SrLaN4 (C2)

The starting structure is a calculated one from the Open Quantum Materials Database.

Our DFT code relaxed the cell in r2SCAN, with our DFT code's soft PAW datasets, plane waves to 500 eV, Gaussian smearing of 0.1 eV. A copy was also relaxed with PBEsol (our DFT code).

Computing times, on virtual CPUs of a shared AMD EPYC server
Method | k-points | One run
r2SCAN (our DFT code) | 11×11×6 | 79 s on 1 CPU
PBEsol (our DFT code) | 11×11×6 | 54 s on 1 CPU
SCAN+rVV10 (VASP) | 11×11×6 | not given
r2SCAN+SOC (our DFT code) | 11×11×6 | 96 s on 2 CPUs
HSE06 (our DFT code) | 9×9×5 | 57 s on 4 CPUs
One run is the wall time to compute the 6-atom cell from scratch, at fixed geometry with those k-points, plus any analysis of its bands, orbitals and charges, which differs between methods.

The plasma energy is the unscreened one, from the bands' slopes on the Fermi surface, which was sampled on a fine grid of its own, and not on the k-mesh. It is not the plasmon's energy, which is shifted by transitions between bands. Among metals that have been measured, Drude fits to optical data mostly come within 10% of such values for simple and noble metals. They are up to about 40% lower for transition metals and their compounds, and lower still for strongly correlated ones. The mean over directions is a root mean square. The resistivity is only the part that phonons cause in a perfect, ordered crystal, by the Boltzmann equation with harmonic phonons and no thermal expansion. In tests, half of 74 compounds measured 1.1 to 2 times r2SCAN's value, or 1.2 to 2.1 times PBEsol's, in part from their defects. A quarter measured more, carbides often several times as much, and a few about a third less than was computed. The mean over directions is the inverse of the mean conductivity, and is near a polycrystal's value.

Method | Formation energy (eV/atom) | Volume per atom (Å³) | Resistivity from phonons at 300 K (mean over directions), in μΩ cm | Drude plasma energy (mean over directions), in eV
r2SCAN | −0.830 | 14.97 | 22.0 | 4.70
PBEsol | −0.833 | 14.50 | 19.1 | 4.75

It has no band gap in r2SCAN, and the states at the Fermi level are mainly N p. It has none in HSE06 either.

At 0 K, r2SCAN finds no imaginary vibration in a supercell of 192 atoms.

The crystal is monoclinic (C2). Its primitive cell in JSON:
{"lattice_angstrom": [[3.3424, -2.0611, 0.0041], [3.3424, 2.0611, 0.0041], [-1.6034, 0.0, 6.5178]], "species": ["N", "N", "N", "N", "Sr", "La"], "fractional": [[0.3715, 0.0231, 0.6941], [0.9769, 0.6285, 0.3059], [0.6465, 0.7547, 0.2057], [0.2453, 0.3535, 0.7943], [0.0107, 0.9893, 0.0], [0.6028, 0.3972, 0.5]]}